Relaxed structures: SrIn5

In SrIn5, every In atom was replaced by Mg, Ga or Sn. Each began in the structure of SrIn5, and the atoms and the lattice relaxed within its symmetry.

SrIn5 (P6/mmm), relaxed in PBEsol (our DFT code):
{"group": "P6/mmm", "cell": {"a": 5.172, "c": 6.911}, "sites": [["In", "1b", 0, 0, 0.5], ["In", "4h", "1/3", "2/3", 0.2719], ["Sr", "1a", 0, 0, 0]]}

SrIn5 (P6/mmm), relaxed in mBEEF (VASP):
{"group": "P6/mmm", "cell": {"a": 5.198, "c": 7.089}, "sites": [["In", "1b", 0, 0, 0.5], ["In", "4h", "1/3", "2/3", 0.2765], ["Sr", "1a", 0, 0, 0]]}

SrIn5 (P6/mmm), relaxed in rev-vdW-DF2 (CP2K):
{"group": "P6/mmm", "cell": {"a": 5.293, "c": 6.985}, "sites": [["In", "1b", 0, 0, 0.5], ["In", "4h", "1/3", "2/3", 0.2685], ["Sr", "1a", 0, 0, 0]]}

SrMg5 (P6/mmm), unstable to distortion according to a learned potential, relaxed in PBEsol (our DFT code):
{"group": "P6/mmm", "cell": {"a": 5.175, "c": 7.006}, "sites": [["Mg", "1b", 0, 0, 0.5], ["Mg", "4h", "1/3", "2/3", 0.2746], ["Sr", "1a", 0, 0, 0]]}

SrMg5 (P6/mmm), unstable to distortion according to a learned potential, relaxed in r2SCAN (our DFT code):
{"group": "P6/mmm", "cell": {"a": 5.172, "c": 7.203}, "sites": [["Mg", "1b", 0, 0, 0.5], ["Mg", "4h", "1/3", "2/3", 0.283], ["Sr", "1a", 0, 0, 0]]}

SrMg5 (P6/mmm), unstable to distortion according to a learned potential, relaxed in mBEEF (VASP):
{"group": "P6/mmm", "cell": {"a": 5.156, "c": 7.262}, "sites": [["Mg", "1b", 0, 0, 0.5], ["Mg", "4h", "1/3", "2/3", 0.2835], ["Sr", "1a", 0, 0, 0]]}

SrMg5 (P6/mmm), unstable to distortion according to a learned potential, relaxed in rev-vdW-DF2 (CP2K):
{"group": "P6/mmm", "cell": {"a": 5.263, "c": 7.067}, "sites": [["Mg", "1b", 0, 0, 0.5], ["Mg", "4h", "1/3", "2/3", 0.2636], ["Sr", "1a", 0, 0, 0]]}

SrGa5 (P6/mmm), relaxed in rev-vdW-DF2 (CP2K):
{"group": "P6/mmm", "cell": {"a": 4.673, "c": 6.814}, "sites": [["Ga", "1b", 0, 0, 0.5], ["Ga", "4h", "1/3", "2/3", 0.2947], ["Sr", "1a", 0, 0, 0]]}

SrSn5 (P6/mmm), relaxed in r2SCAN (our DFT code):
{"group": "P6/mmm", "cell": {"a": 5.424, "c": 6.762}, "sites": [["Sn", "1b", 0, 0, 0.5], ["Sn", "4h", "1/3", "2/3", 0.2783], ["Sr", "1a", 0, 0, 0]]}

SrSn5 (P6/mmm), relaxed in mBEEF (VASP):
{"group": "P6/mmm", "cell": {"a": 5.389, "c": 6.712}, "sites": [["Sn", "1b", 0, 0, 0.5], ["Sn", "4h", "1/3", "2/3", 0.2767], ["Sr", "1a", 0, 0, 0]]}

SrSn5 (P6/mmm), relaxed in rev-vdW-DF2 (CP2K):
{"group": "P6/mmm", "cell": {"a": 5.56, "c": 6.774}, "sites": [["Sn", "1b", 0, 0, 0.5], ["Sn", "4h", "1/3", "2/3", 0.2706], ["Sr", "1a", 0, 0, 0]]}

SrMg5 (P6/mmm), held on the lattice of SrIn5, relaxed in PBEsol (our DFT code):
{"group": "P6/mmm", "cell": {"a": 5.17, "c": 6.914}, "sites": [["Mg", "1b", 0, 0, 0.5], ["Mg", "4h", "1/3", "2/3", 0.2726], ["Sr", "1a", 0, 0, 0]]}

SrMg5 (P6/mmm), held on the lattice of SrIn5, relaxed in r2SCAN (our DFT code):
{"group": "P6/mmm", "cell": {"a": 5.206, "c": 7.093}, "sites": [["Mg", "1b", 0, 0, 0.5], ["Mg", "4h", "1/3", "2/3", 0.2799], ["Sr", "1a", 0, 0, 0]]}

SrMg5 (P6/mmm), held on the lattice of SrIn5, relaxed in mBEEF (VASP):
{"group": "P6/mmm", "cell": {"a": 5.198, "c": 7.087}, "sites": [["Mg", "1b", 0, 0, 0.5], ["Mg", "4h", "1/3", "2/3", 0.2791], ["Sr", "1a", 0, 0, 0]]}

SrMg5 (P6/mmm), held on the lattice of SrIn5, relaxed in rev-vdW-DF2 (CP2K):
{"group": "P6/mmm", "cell": {"a": 5.293, "c": 6.985}, "sites": [["Mg", "1b", 0, 0, 0.5], ["Mg", "4h", "1/3", "2/3", 0.2709], ["Sr", "1a", 0, 0, 0]]}
